Relaxed structures: InGaSe2

In strained InGaSe2, one Se atom in 14 (next to 3 Ga) was replaced by Br or I. All runs used one cell of 28 atoms, in which the atoms and the lattice normal to the strained plane relaxed.

InGaSe2 (R3m), under +2% of biaxial strain in the (0001) plane (on the ordered crystal's own axes), relaxed in PBE+D3(BJ) (VASP):
{"group": "R3m", "cell": {"a": 3.971, "c": 24.031}, "sites": [["Ga", "3a", 0, 0, 0.8869], ["In", "3a", 0, 0, 0.9962], ["Se", "3a", 0, 0, 0.1748], ["Se", "3a", 0, 0, 0.3845]]}

Br substituting for Se (next to 3 Ga) in InGaSe2 (R3m), under +2% of biaxial strain in the (0001) plane (on the ordered crystal's own axes), 1 in 14, relaxed in PBE+D3(BJ) (VASP):
{"group": "R3", "cell": {"a": 10.507, "c": 24.125}, "sites": [["Br", "3a", 0, 0, 0.1839], ["Ga", "3a", 0, 0, 0.8862], ["Ga", "9b", 0.0431, 0.8066, 0.5529], ["Ga", "9b", 0.1209, 0.3993, 0.8886], ["In", "3a", 0, 0, 0.9955], ["In", "9b", 0.0481, 0.8088, 0.662], ["In", "9b", 0.1384, 0.4216, 0.9972], ["Se", "3a", 0, 0, 0.3803], ["Se", "9b", 0.0439, 0.8088, 0.8395], ["Se", "9b", 0.0447, 0.8088, 0.0524], ["Se", "9b", 0.1413, 0.4331, 0.1732], ["Se", "9b", 0.145, 0.4308, 0.3844]]}

I substituting for Se (next to 3 Ga) in InGaSe2 (R3m), under +2% of biaxial strain in the (0001) plane (on the ordered crystal's own axes), 1 in 14, relaxed in PBE+D3(BJ) (VASP):
{"group": "R3", "cell": {"a": 10.507, "c": 24.243}, "sites": [["Ga", "3a", 0, 0, 0.8864], ["Ga", "9b", 0.0433, 0.8068, 0.5531], ["Ga", "9b", 0.1147, 0.3931, 0.89], ["I", "3a", 0, 0, 0.1769], ["In", "3a", 0, 0, 0.9951], ["In", "9b", 0.0473, 0.8099, 0.6618], ["In", "9b", 0.1377, 0.4222, 0.9977], ["Se", "3a", 0, 0, 0.3807], ["Se", "9b", 0.044, 0.8099, 0.8401], ["Se", "9b", 0.0441, 0.8081, 0.0514], ["Se", "9b", 0.1428, 0.434, 0.1733], ["Se", "9b", 0.1451, 0.4314, 0.385]]}
